Relaxed structures: Rh2PtNiAl4

In Rh2PtNiAl4, every Ni atom was replaced by Co or Cu. Each began in the structure of Rh2PtNiAl4, and the atoms and the lattice relaxed within its symmetry.

Rh2PtNiAl4 (R-3m), relaxed in LDA (GPAW):
{"group": "R-3m", "cell": {"a": 4.176, "c": 20.496}, "sites": [["Al", "6c", 0, 0, 0.1204], ["Al", "6c", 0, 0, 0.3712], ["Ni", "3a", 0, 0, 0], ["Pt", "3b", 0, 0, 0.5], ["Rh", "6c", 0, 0, 0.2488]]}

Rh2PtNiAl4 (R-3m), relaxed in OFR2 (VASP):
{"group": "R-3m", "cell": {"a": 4.199, "c": 20.611}, "sites": [["Al", "6c", 0, 0, 0.1207], ["Al", "6c", 0, 0, 0.3714], ["Ni", "3a", 0, 0, 0], ["Pt", "3b", 0, 0, 0.5], ["Rh", "6c", 0, 0, 0.2488]]}

Rh2PtNiAl4 (R-3m), relaxed in HISS (our DFT code):
{"group": "R-3m", "cell": {"a": 4.187, "c": 20.538}, "sites": [["Al", "6c", 0, 0, 0.1201], ["Al", "6c", 0, 0, 0.371], ["Ni", "3a", 0, 0, 0], ["Pt", "3b", 0, 0, 0.5], ["Rh", "6c", 0, 0, 0.2474]]}

Rh2PtNiAl4 (R-3m), relaxed in optB88-vdW (SIESTA):
{"group": "R-3m", "cell": {"a": 4.26, "c": 20.922}, "sites": [["Al", "6c", 0, 0, 0.1208], ["Al", "6c", 0, 0, 0.3715], ["Ni", "3a", 0, 0, 0], ["Pt", "3b", 0, 0, 0.5], ["Rh", "6c", 0, 0, 0.2495]]}

Rh2PtCoAl4 (R-3m), spin-polarized, relaxed in OFR2 (VASP):
{"group": "R-3m", "cell": {"a": 4.195, "c": 20.555}, "sites": [["Al", "6c", 0, 0, 0.1203], ["Al", "6c", 0, 0, 0.3713], ["Co", "3a", 0, 0, 0], ["Pt", "3b", 0, 0, 0.5], ["Rh", "6c", 0, 0, 0.2487]]}

Rh2PtCuAl4 (R-3m), relaxed in PBEsol (our DFT code):
{"group": "R-3m", "cell": {"a": 4.223, "c": 20.77}, "sites": [["Al", "6c", 0, 0, 0.1224], ["Al", "6c", 0, 0, 0.3726], ["Cu", "3a", 0, 0, 0], ["Pt", "3b", 0, 0, 0.5], ["Rh", "6c", 0, 0, 0.2484]]}

Rh2PtCuAl4 (R-3m), relaxed in LDA (GPAW):
{"group": "R-3m", "cell": {"a": 4.197, "c": 20.642}, "sites": [["Al", "6c", 0, 0, 0.1222], ["Al", "6c", 0, 0, 0.3724], ["Cu", "3a", 0, 0, 0], ["Pt", "3b", 0, 0, 0.5], ["Rh", "6c", 0, 0, 0.2484]]}

Rh2PtCuAl4 (R-3m), relaxed in OFR2 (VASP):
{"group": "R-3m", "cell": {"a": 4.22, "c": 20.762}, "sites": [["Al", "6c", 0, 0, 0.1223], ["Al", "6c", 0, 0, 0.3725], ["Cu", "3a", 0, 0, 0], ["Pt", "3b", 0, 0, 0.5], ["Rh", "6c", 0, 0, 0.2484]]}

Rh2PtCuAl4 (R-3m), relaxed in HSE06 (our DFT code):
{"group": "R-3m", "cell": {"a": 4.226, "c": 20.791}, "sites": [["Al", "6c", 0, 0, 0.1227], ["Al", "6c", 0, 0, 0.3728], ["Cu", "3a", 0, 0, 0], ["Pt", "3b", 0, 0, 0.5], ["Rh", "6c", 0, 0, 0.2478]]}

Rh2PtCuAl4 (R-3m), relaxed in HISS (our DFT code):
{"group": "R-3m", "cell": {"a": 4.211, "c": 20.727}, "sites": [["Al", "6c", 0, 0, 0.1226], ["Al", "6c", 0, 0, 0.3728], ["Cu", "3a", 0, 0, 0], ["Pt", "3b", 0, 0, 0.5], ["Rh", "6c", 0, 0, 0.2475]]}

Rh2PtCuAl4 (R-3m), relaxed in optB88-vdW (SIESTA):
{"group": "R-3m", "cell": {"a": 4.285, "c": 21.072}, "sites": [["Al", "6c", 0, 0, 0.1227], ["Al", "6c", 0, 0, 0.3728], ["Cu", "3a", 0, 0, 0], ["Pt", "3b", 0, 0, 0.5], ["Rh", "6c", 0, 0, 0.2493]]}
